Relaxed structures: Y2AlSnGe2

Films of Y2AlSnGe2 with (100) faces were cut to different thicknesses. Each has the bulk's composition, and bare surfaces. Indices refer to the conventional cell of the ordered crystal (C2/m). The in-plane lattice was held at the bulk's, and all atoms relaxed.

The (100) surface of Y2AlSnGe2 (C2/m), 5.2 Å film, relaxed in PBE (Quantum ESPRESSO):
6
Lattice="4.25 0 0 0 6.0164 0 0 0 16.9001" pbc="T T F"
Ge 0 1.27 6.946
Y 0 4.191 6.896
Al 2.125 2.716 8.45
Sn 2.125 5.724 8.45
Y 0 1.241 10.004
Ge 0 4.162 9.954

The (100) surface of Y2AlSnGe2 (C2/m), 10.4 Å film, relaxed in PBE (Quantum ESPRESSO):
12
Lattice="4.25 0 0 0 6.0164 0 0 0 22.0963" pbc="T T F"
Ge 0 1.408 6.818
Y 0 4.308 6.823
Sn 2.125 6.015 8.246
Al 2.125 2.851 8.516
Ge 0 4.138 9.704
Y 0 1.153 10.27
Y 2.125 3.986 11.827
Ge 2.125 1.001 12.393
Al 0 2.288 13.58
Sn 0 5.141 13.85
Y 2.125 0.831 15.273
Ge 2.125 3.731 15.278

The (100) surface of Y2AlSnGe2 (C2/m), 15.6 Å film, relaxed in PBE (Quantum ESPRESSO):
18
Lattice="4.25 0 0 0 6.0164 0 0 0 27.2924" pbc="T T F"
Y 0 4.23 6.818
Ge 0 1.297 6.899
Sn 2.125 5.883 8.345
Al 2.125 2.727 8.476
Ge 0 4.037 9.661
Y 0 1.107 10.336
Y 2.125 4.041 11.712
Ge 2.125 1.109 12.448
Al 0 2.423 13.646
Sn 0 5.431 13.646
Ge 2.125 3.737 14.845
Y 2.125 0.805 15.58
Y 0 3.739 16.956
Ge 0 0.809 17.632
Al 2.125 2.119 18.816
Sn 2.125 4.98 18.947
Ge 0 3.55 20.393
Y 0 0.617 20.474

The (100) surface of Y2AlSnGe2 (C2/m), 20.8 Å film, relaxed in PBE (Quantum ESPRESSO):
24
Lattice="4.25 0 0 0 6.0164 0 0 0 32.4886" pbc="T T F"
Y 0 4.23 6.814
Ge 0 1.299 6.884
Sn 2.125 5.889 8.335
Al 2.125 2.73 8.477
Ge 0 4.042 9.659
Y 0 1.107 10.33
Y 2.125 4.035 11.711
Ge 2.125 1.086 12.444
Al 0 2.419 13.637
Sn 0 5.432 13.65
Ge 2.125 3.72 14.823
Y 2.125 0.805 15.6
Y 0 3.749 16.889
Ge 0 0.834 17.666
Sn 2.125 5.139 18.839
Al 2.125 2.135 18.852
Ge 0 3.468 20.044
Y 0 0.519 20.777
Y 2.125 3.447 22.158
Ge 2.125 0.512 22.829
Al 0 1.824 24.012
Sn 0 4.681 24.153
Ge 2.125 3.255 25.605
Y 2.125 0.324 25.675
